Sc2Te3 (I41md)

This crystal was derived from Al2Te3 (I41md) by replacing Al by Sc.

How was it computed?
Structure relaxed by HSE06 in the program VASP. Relaxed separately: r2SCAN (VASP), the machine-learned potential SevenNet-0 and MS1 (VASP).

Computing times, on virtual CPUs of a shared Intel Xeon server
Method | k-points | One run
HSE06 (VASP) | 2×2×2 | 5.3 min on 6 CPUs
r2SCAN (VASP) | 4×4×4 | 5.7 min on 2 CPUs
MS1 (VASP) | 4×4×4 | 3.5 min on 4 CPUs
DD-PBE0 (VASP) | 3×3×3 | 6.7 min on 16 CPUs
SevenNet-0 | n/a | under 1 s on 1 CPU
One run is the wall time to compute the 10-atom cell from scratch, at fixed geometry with those k-points, plus any analysis of its bands, orbitals and charges, which differs between methods. One run of DD-PBE0 (VASP) leaves out the run for its permittivity. Semilocal runs correct the energies, forces and stresses of HSE06 (VASP) for a coarse k-mesh, and a single run's time leaves them out.

A machine-learned potential finds that this structure, once disturbed, distorts and gains at least 240 meV per atom. Spin-orbit coupling is left out of the properties listed below, though the crystal holds Te. MS1 is a meta-GGA “made simple”, with one fitted parameter. MS1 typically makes a semiconductor's gap 0.6 eV too narrow. The HSE06 k-mesh is coarse, which can put its gap about 0.05 eV off.

Where are the atoms?
The crystal is tetragonal, I41md (No. 109), with a = 8.197 Å, c = 12.878 Å. Its sites are Sc 8b (0.272, 0, 0.4996); Te 4a (0, 0, 0.3780), 8b (0.255, 0, 0.7187). Sc has 4 Te at 2.73 to 2.83 Å.

What is known of its stability?
At 0 K, SevenNet-0 finds no imaginary vibration in a supercell of 80 atoms.

What does the calculation predict?
Band gap (eV): HSE06 gives 2.39, r2SCAN gives 1.84, MS1 gives 1.90
Formation energy (eV/atom): HSE06 gives −1.124, r2SCAN gives −1.116, SevenNet-0 gives −1.023, MS1 gives −0.985
Volume per atom (Å³): HSE06 gives 43.26, r2SCAN gives 42.92, SevenNet-0 gives 45.22, MS1 gives 44.68
Bulk modulus (GPa): SevenNet-0 gives 10
Harmonic-mean electron mass (m_e): HSE06 gives 2.750, r2SCAN gives 3.012, MS1 gives 2.877

In HSE06 the valence edge is mainly Te p. PBEsol in the program VASP disagrees on the volume per atom, giving 38.28 Å³. mBJ in the program VASP has no result, as it failed a test of convergence.